Relaxed structures: Ir3Pt

Films of Ir3Pt with (010) faces were cut to different thicknesses. Each has the bulk's composition, and bare surfaces. The in-plane lattice was held at the bulk's, and all atoms relaxed.

Ir3Pt (Pmmn), relaxed in PBEsol (VASP):
{"group": "Pmmn", "origin": 2, "cell": {"a": 2.728, "b": 3.849, "c": 10.899}, "sites": [["Ir", "2a", 0.25, 0.25, 0.0607], ["Ir", "2a", 0.25, 0.25, 0.5609], ["Ir", "2a", 0.25, 0.25, 0.8158], ["Pt", "2a", 0.25, 0.25, 0.3119]]}

The (010) surface of Ir3Pt (Pmmn), 3.8 Å film, relaxed in PBEsol (VASP):
8
Lattice="10.899 0 0 0 2.7279 0 0 0 14.9247" pbc="T T F"
Pt 7.434 1.364 6.325
Ir 10.316 1.364 6.545
Ir 4.672 1.364 6.687
Ir 2.086 1.364 6.789
Ir 8.813 0 8.136
Ir 6.227 0 8.238
Ir 0.583 0 8.379
Pt 3.465 0 8.6

The (010) surface of Ir3Pt (Pmmn), 5.8 Å film, relaxed in PBEsol (VASP):
12
Lattice="10.899 0 0 0 2.7279 0 0 0 16.8493" pbc="T T F"
Pt 7.494 1.364 6.531
Ir 2.025 1.364 6.578
Ir 4.757 1.364 6.605
Ir 10.247 1.364 6.618
Ir 0.686 0 8.425
Pt 3.385 0 8.425
Ir 6.126 0 8.425
Ir 8.883 0 8.425
Ir 4.757 1.364 10.245
Ir 10.247 1.364 10.231
Ir 2.025 1.364 10.271
Pt 7.494 1.364 10.318

The (010) surface of Ir3Pt (Pmmn), 7.7 Å film, relaxed in PBEsol (VASP):
16
Lattice="10.899 0 0 0 2.7279 0 0 0 18.774" pbc="T T F"
Pt 7.484 1.364 6.506
Ir 2.05 1.364 6.601
Ir 4.726 1.364 6.599
Ir 10.263 1.364 6.596
Ir 0.673 0 8.425
Ir 6.105 0 8.393
Ir 8.903 0 8.382
Pt 3.394 0 8.482
Pt 7.505 1.364 10.292
Ir 10.226 1.364 10.349
Ir 1.996 1.364 10.392
Ir 4.794 1.364 10.381
Ir 0.636 0 12.178
Ir 6.173 0 12.175
Ir 8.849 0 12.173
Pt 3.415 0 12.267
